Relaxed structures: Cs2SiF6

One point defect at a time was put into Cs2SiF6: Cs vacancy; Cu interstitial. The perfect cell has 36 atoms. Its lattice was held, and the atoms relaxed.

A neutral Cs vacancy in Cs2SiF6 (Fm-3m), 36-atom cell, spin-polarized, relaxed in r2SCAN (our DFT code):
{"group": "P-43m", "cell": {"a": 8.885}, "sites": [["Cs", "1b", 0.5, 0.5, 0.5], ["Cs", "3c", 0, 0.5, 0.5], ["Cs", "3d", 0, 0, 0.5], ["F", "12i", 0.064, 0.2559, 0.7441], ["F", "12i", 0.2546, 0.2546, 0.5544], ["Si", "4e", 0.2536, 0.2536, 0.7464]]}

A neutral Cs vacancy in Cs2SiF6 (Fm-3m), 36-atom cell, spin-polarized, relaxed in PBEsol (Quantum ESPRESSO):
{"group": "P-43m", "cell": {"a": 8.84}, "sites": [["Cs", "1b", 0.5, 0.5, 0.5], ["Cs", "3c", 0, 0.5, 0.5], ["Cs", "3d", 0, 0, 0.5], ["F", "12i", 0.0621, 0.2563, 0.7437], ["F", "12i", 0.2549, 0.2549, 0.5521], ["Si", "4e", 0.2537, 0.2537, 0.7463]]}

A neutral Cs vacancy in Cs2SiF6 (Fm-3m), 36-atom cell, spin-polarized, relaxed in r2SCAN+rVV10 (our DFT code):
{"group": "P-43m", "cell": {"a": 8.77}, "sites": [["Cs", "1b", 0.5, 0.5, 0.5], ["Cs", "3c", 0, 0.5, 0.5], ["Cs", "3d", 0, 0, 0.5], ["F", "12i", 0.0598, 0.2542, 0.7458], ["F", "12i", 0.253, 0.253, 0.5537], ["Si", "4e", 0.2517, 0.2517, 0.7483]]}

A neutral Cu interstitial in Cs2SiF6 (Fm-3m), 36-atom cell, spin-polarized, relaxed in r2SCAN (our DFT code):
{"group": "Pm-3m", "cell": {"a": 8.885}, "sites": [["Cs", "8g", 0.2494, 0.2494, 0.2494], ["Cu", "1b", 0.5, 0.5, 0.5], ["F", "6e", 0, 0, 0.1913], ["F", "6f", 0.1907, 0.5, 0.5], ["F", "12h", 0, 0.3086, 0.5], ["Si", "1a", 0, 0, 0], ["Si", "3c", 0, 0.5, 0.5]]}

A neutral Cu interstitial in Cs2SiF6 (Fm-3m), 36-atom cell, spin-polarized, relaxed in r2SCAN+rVV10 (our DFT code):
{"group": "Pm-3m", "cell": {"a": 8.77}, "sites": [["Cs", "8g", 0.2494, 0.2494, 0.2494], ["Cu", "1b", 0.5, 0.5, 0.5], ["F", "6e", 0, 0, 0.1937], ["F", "6f", 0.1929, 0.5, 0.5], ["F", "12h", 0, 0.3062, 0.5], ["Si", "1a", 0, 0, 0], ["Si", "3c", 0, 0.5, 0.5]]}
